YSc6GaN8 (Cmmm)

YSc6GaN8 was built from YSc6InN8 (Cmmm; itself made from YSc3N4 by substitution) by replacing In by Ga.

The geometry is from HSE06 (our DFT code, 420 eV cutoff) under symmetry constraints. Single-point runs followed with G0W0@HSE06 (VASP).

Computing times, on virtual CPUs of a shared AMD EPYC server
Method | k-points | One run
HSE06 (our DFT code) | 5×5×4 | 49 s on 4 CPUs
HSE06 (VASP) | 3×3×3 | not given
r2SCAN (our DFT code) | 5×5×4 | 46 s on 1 CPU
r2SCAN (our DFT code, second run) | 5×5×4 | 31 s on 1 CPU
SCAN0 (VASP) | 3×3×2 | not given
G0W0@HSE06 (VASP) | 2×2×2 | not given
evGW0@r2SCAN (VASP) | 2×2×2 | not given
One run is the wall time to compute the 16-atom cell from scratch, at fixed geometry with those k-points, plus any analysis of its bands, orbitals and charges, which differs between methods. Semilocal runs correct the energies, forces and stresses of HSE06 (VASP) for a coarse k-mesh, and a single run's time leaves them out.

The G0W0@HSE06 gap is rough, as its basis and k-mesh aren't fully converged.

The crystal is orthorhombic (Cmmm). Its primitive cell in fractional coordinates:
a, b, c = 5.549, 5.549, 6.359 Å; α, β, γ = 90°, 90°, 110.19°
N 0.2586 0.2586 0.2597
N 0.2565 0.7435 0
N 0.7414 0.7414 0.2597
N 0.7435 0.2565 0
N 0.7414 0.7414 0.7403
N 0.7551 0.2449 0.5
N 0.2586 0.2586 0.7403
N 0.2449 0.7551 0.5
Sc 0.5 0 0.2556
Sc 0.5 0.5 0
Sc 0 0.5 0.2556
Sc 0 0.5 0.7444
Sc 0 0 0.5
Sc 0.5 0 0.7444
Y 0 0 0
Ga 0.5 0.5 0.5

At 0 K, PBEsol in our DFT code finds no imaginary vibration at the zone centre, though the machine-learned potential PET-MAD-S 1.6 finds a vibration that is very soft or unstable.

Property | HSE06 | G0W0@HSE06
Band gap (eV) | 1.28 | 1.40
Formation energy (eV/atom) | −1.759 | n/a
Volume per atom (Å³) | 11.49 | n/a

In HSE06 the gap is direct; the valence edge is mainly N p; the conduction edge is mainly Sc d. The self-consistent evGW0@r2SCAN in the program VASP gives a band gap of 1.27 eV. Local-orbital LDA in the program SIESTA disagrees on the band gap, giving 0.14 eV. PBEsol in our DFT code disagrees on the band gap, giving 0.18 eV.